Crystal record: CdSnMg2Te4 (I-4)

CdSnMg2Te4 was modelled from CdSnZn2Te4 (I-4; itself made from CdZnTe2 by substitution) by replacing Zn by Mg.

PBEsol: plane-wave DFT (VASP), gave the structure
HSE06: hybrid DFT (VASP), at the PBEsol geometry
PET-MAD-S 1.6: machine-learned potential, relaxed for itself

Computing times, on virtual CPUs of a shared AMD EPYC server
Method | k-points | One run
PBEsol (VASP) | 5×5×6 | 3.6 min on 1 CPU
r2SCAN (VASP) | 5×5×6 | 9.9 min on 2 CPUs
TASK (VASP) | 5×5×6 | 7.2 min on 2 CPUs
PBE0 (VASP) | 3×3×3 | 3.5 min on 6 CPUs
HSE06 (VASP) | 3×3×3 | 4.3 min on 6 CPUs
PET-MAD-S 1.6 | n/a | 1.3 s on 1 CPU
One run is the wall time to compute the 8-atom cell from scratch, at fixed geometry with those k-points, plus any analysis of its bands, orbitals and charges, which differs between methods. Semilocal runs correct the energies, forces and stresses of HSE06 (VASP) for a coarse k-mesh, and a single run's time leaves them out.

Spin-orbit coupling is left out of the properties listed below, though the crystal holds Te. Optical values are for the mean permittivity over polarisations, from direct transitions, broadened by 0.1 eV or more, and lack excitons, local fields and phonons. They have a k-mesh of their own (8×8×10), which can leave them a few per cent off. For HSE06 they come from the transitions of PBEsol, all moved by the difference between the direct gaps, which can jump by a few tenths of an eV where that gap changes its k-point or its bands. The onset of absorption is not the band gap. In tests on known crystals, it was typically 23% too low in PBEsol and 8% too low in r2SCAN, but 9% too high with the hybrid HSE06. The HSE06 k-mesh is coarse, which can put its gap about 0.05 eV off.

Property | PBEsol | HSE06 | PET-MAD-S 1.6
Band gap (eV) | 0.89 | 1.40 | n/a
Formation energy (eV/atom) | −0.461 | n/a | −0.658
Volume per atom (Å³) | 36.28 | n/a | 36.96
Onset of strong absorption (10 per μm), in eV | 1.60 | 2.07 | n/a
Reflectance at 589 nm (%) | 27.0 | 36.2 | n/a
Refractive index at 589 nm | 3.02 | 3.91 | n/a

In PBEsol the gap is indirect; the valence edge is mainly Te p and Sn s; the conduction edge is mainly Cd s, Te p and Te s. PBE0 typically makes a semiconductor's gap 0.5 eV too wide. The hybrid PBE0 in the program VASP disagrees on the band gap, giving 2.02 eV. TASK in the program VASP disagrees on the band gap, giving 1.84 eV.

At 0 K, PBEsol finds no imaginary vibration at the zone centre.

The crystal is tetragonal (I-4). Its primitive cell in POSCAR format:
CdSnMg2Te4
1.0
-3.3083 -3.3083 -6.629
-3.3083 -3.3083 6.629
0 6.6165 0
Mg Cd Sn Te
2 1 1 4
Direct
0.75 0.25 0.5
0 0 0
0.25 0.75 0.5
0.5 0.5 0
0.8989 0.6344 0.9962
0.3656 0.1011 0.0038
0.0973 0.3618 0.4629
0.6382 0.9027 0.5371